Pb3Sn3STe5 (Pmmm)

The starting structure is that of PbSnTe2 (P4/mmm), with 1/6 of the Te replaced by S in one ordered arrangement.

How was it computed?
The geometry is from r2SCAN (our DFT code, 500 eV cutoff) under symmetry constraints. Single-point runs followed with the hybrid HSEsol (VASP). Values from PBE (our DFT code) follow a separate relaxation.

Computing times, on virtual CPUs of a shared Intel Xeon (Granite Rapids) server
Method | k-points | One run
r2SCAN (our DFT code) | 5×4×2 | 2.2 min on 2 CPUs
r2SCAN (VASP) | 5×4×2 | not given
PBE (our DFT code) | 5×4×2 | 2.1 min on 1 CPU
r2SCAN+rVV10 (our DFT code) | 5×4×2 | 67 s on 2 CPUs
HSEsol (VASP) | 3×2×1 | not given
One run is the wall time to compute the 12-atom cell from scratch, at fixed geometry with those k-points, plus any analysis of its bands, orbitals and charges, which differs between methods.

A machine-learned potential finds that this structure, once disturbed, distorts and gains at least 14 meV per atom. Spin-orbit coupling is left out of the properties listed below, though the crystal holds Pb and Te. The formation energy's elemental references include the S8 molecule.

What does the calculation predict?
Property | r2SCAN | HSEsol | PBE
Band gap (eV) | 0.02 | 0.13 | 0.00
Formation energy (eV/atom) | −0.373 | n/a | −0.336
Volume per atom (Å³) | 32.39 | n/a | 32.90
Bulk modulus (GPa) | n/a | n/a | 41
Shear modulus (GPa) | n/a | n/a | 24

The r2SCAN gap is so narrow that the bands may be crossed or inverted.

What is known of its stability?
The polar vibrations of monochalcogenides of Ge, Sn or Pb are sensitive to the pseudopotential, the basis and, with a narrow gap or none, the k-mesh. Under one functional, two programs can differ on them by tens of cm⁻¹, and even on whether the cell is stable, so a difference between methods needn't come from the functional. At 0 K, PBE finds it unstable, with imaginary vibration at the zone centre (down to 84i cm⁻¹).

Where are the atoms?
The crystal is orthorhombic (Pmmm). Its primitive cell in extended XYZ format, in Å:
12
Lattice="0 0 -4.4977 0 6.3996 0 13.5029 0 0" pbc="T T T"
S 6.751 3.2 0
Sn 0 3.2 -2.249
Sn 4.736 3.2 -2.249
Sn 8.767 3.2 -2.249
Te 11.145 3.2 0
Te 0 0 -2.249
Te 2.358 3.2 0
Te 4.518 0 -2.249
Te 8.985 0 -2.249
Pb 11.243 0 0
Pb 2.26 0 0
Pb 6.751 0 0